Relaxed structures: VZrCN

One point defect at a time was put into VZrCN: C vacancy; Zr-on-V antisite. The perfect cell has 32 atoms. Its lattice was held, and the atoms relaxed.

VZrCN (R-3m), relaxed in r2SCAN+SOC:
{"group": "R-3m", "cell": {"a": 3.114, "c": 30.398}, "sites": [["C", "6c", 0, 0, 0.2583], ["N", "3a", 0, 0, 0], ["N", "3b", 0, 0, 0.5], ["V", "6c", 0, 0, 0.3725], ["Zr", "6c", 0, 0, 0.1201]]}

A neutral C vacancy in VZrCN (R-3m), 32-atom cell, relaxed in r2SCAN:
{"group": "R3m", "cell": {"a": 6.227, "c": 30.4}, "sites": [["C", "3a", 0, 0, 0.7425], ["C", "9b", 0.1673, 0.3347, 0.5918], ["C", "9b", 0.1689, 0.3377, 0.0746], ["N", "3a", 0, 0, 0.5006], ["N", "3a", 0, 0, 0.9993], ["N", "9b", 0.0085, 0.5043, 0.9982], ["N", "9b", 0.1671, 0.3343, 0.833], ["V", "3a", 0, 0, 0.3741], ["V", "3a", 0, 0, 0.6273], ["V", "9b", 0.0256, 0.5128, 0.3705], ["V", "9b", 0.0275, 0.5137, 0.6313], ["Zr", "3a", 0, 0, 0.1178], ["Zr", "3a", 0, 0, 0.8801], ["Zr", "9b", 0.1669, 0.3339, 0.4544], ["Zr", "9b", 0.1678, 0.3355, 0.2127]]}

A neutral C vacancy in VZrCN (R-3m), 32-atom cell, relaxed in PBEsol:
{"group": "R3m", "cell": {"a": 6.184, "c": 30.132}, "sites": [["C", "3a", 0, 0, 0.258], ["C", "9b", 0.001, 0.5005, 0.7412], ["C", "9b", 0.0033, 0.5016, 0.2591], ["N", "3a", 0, 0, 0], ["N", "3a", 0, 0, 0.4993], ["N", "9b", 0.0013, 0.5006, 0.5002], ["N", "9b", 0.171, 0.342, 0.3353], ["V", "3a", 0, 0, 0.3724], ["V", "3a", 0, 0, 0.627], ["V", "9b", 0.1773, 0.3545, 0.9631], ["V", "9b", 0.1797, 0.3594, 0.7015], ["Zr", "3a", 0, 0, 0.1199], ["Zr", "3a", 0, 0, 0.8816], ["Zr", "9b", 0.0002, 0.5001, 0.8789], ["Zr", "9b", 0.0032, 0.5016, 0.1209]]}

A neutral C vacancy in VZrCN (R-3m), 32-atom cell, relaxed in r2SCAN+SOC:
{"group": "R3m", "cell": {"a": 6.227, "c": 30.398}, "sites": [["C", "3a", 0, 0, 0.7425], ["C", "9b", 0.1674, 0.3347, 0.5918], ["C", "9b", 0.1688, 0.3377, 0.0746], ["N", "3a", 0, 0, 0.5006], ["N", "3a", 0, 0, 0.9993], ["N", "9b", 0.0084, 0.5042, 0.9982], ["N", "9b", 0.1671, 0.3343, 0.833], ["V", "3a", 0, 0, 0.3741], ["V", "3a", 0, 0, 0.6273], ["V", "9b", 0.0255, 0.5127, 0.3705], ["V", "9b", 0.0274, 0.5137, 0.6313], ["Zr", "3a", 0, 0, 0.1178], ["Zr", "3a", 0, 0, 0.8801], ["Zr", "9b", 0.1669, 0.3339, 0.4544], ["Zr", "9b", 0.1678, 0.3355, 0.2127]]}

A neutral Zr-on-V antisite in VZrCN (R-3m), 32-atom cell, relaxed in r2SCAN:
{"group": "R3m", "cell": {"a": 6.227, "c": 30.4}, "sites": [["C", "3a", 0, 0, 0.2421], ["C", "3a", 0, 0, 0.7597], ["C", "9b", 0.0092, 0.5046, 0.2436], ["C", "9b", 0.1683, 0.3366, 0.0903], ["N", "3a", 0, 0, 0.0004], ["N", "3a", 0, 0, 0.4996], ["N", "9b", 0.0004, 0.5002, 0.0004], ["N", "9b", 0.177, 0.3539, 0.8319], ["V", "3a", 0, 0, 0.1326], ["V", "9b", 0.0319, 0.5159, 0.1252], ["V", "9b", 0.1741, 0.3483, 0.2072], ["Zr", "3a", 0, 0, 0.3771], ["Zr", "3a", 0, 0, 0.6231], ["Zr", "3a", 0, 0, 0.8654], ["Zr", "9b", 0.0006, 0.5003, 0.6206], ["Zr", "9b", 0.1668, 0.3337, 0.7141]]}

A neutral Zr-on-V antisite in VZrCN (R-3m), 32-atom cell, relaxed in PBEsol:
{"group": "R3m", "cell": {"a": 6.184, "c": 30.132}, "sites": [["C", "3a", 0, 0, 0.2585], ["C", "3a", 0, 0, 0.7397], ["C", "9b", 0.0025, 0.5012, 0.7427], ["C", "9b", 0.1715, 0.343, 0.5899], ["N", "3a", 0, 0, 0.0004], ["N", "3a", 0, 0, 0.4996], ["N", "9b", 0.0202, 0.5101, 0.0016], ["N", "9b", 0.1669, 0.3338, 0.8329], ["V", "3a", 0, 0, 0.3681], ["V", "9b", 0.015, 0.5075, 0.6266], ["V", "9b", 0.1817, 0.3633, 0.7076], ["Zr", "3a", 0, 0, 0.1227], ["Zr", "3a", 0, 0, 0.6343], ["Zr", "3a", 0, 0, 0.8767], ["Zr", "9b", 0.0001, 0.5, 0.1195], ["Zr", "9b", 0.1668, 0.3336, 0.2126]]}

A neutral Zr-on-V antisite in VZrCN (R-3m), 32-atom cell, relaxed in r2SCAN+SOC:
{"group": "R3m", "cell": {"a": 6.227, "c": 30.398}, "sites": [["C", "3a", 0, 0, 0.2421], ["C", "3a", 0, 0, 0.7597], ["C", "9b", 0.0092, 0.5046, 0.2436], ["C", "9b", 0.1683, 0.3366, 0.0903], ["N", "3a", 0, 0, 0.0004], ["N", "3a", 0, 0, 0.4996], ["N", "9b", 0.0004, 0.5002, 0.0004], ["N", "9b", 0.1769, 0.3538, 0.8318], ["V", "3a", 0, 0, 0.1327], ["V", "9b", 0.0318, 0.5159, 0.1252], ["V", "9b", 0.174, 0.3481, 0.2072], ["Zr", "3a", 0, 0, 0.3771], ["Zr", "3a", 0, 0, 0.6231], ["Zr", "3a", 0, 0, 0.8655], ["Zr", "9b", 0.0006, 0.5003, 0.6206], ["Zr", "9b", 0.1668, 0.3337, 0.7141]]}
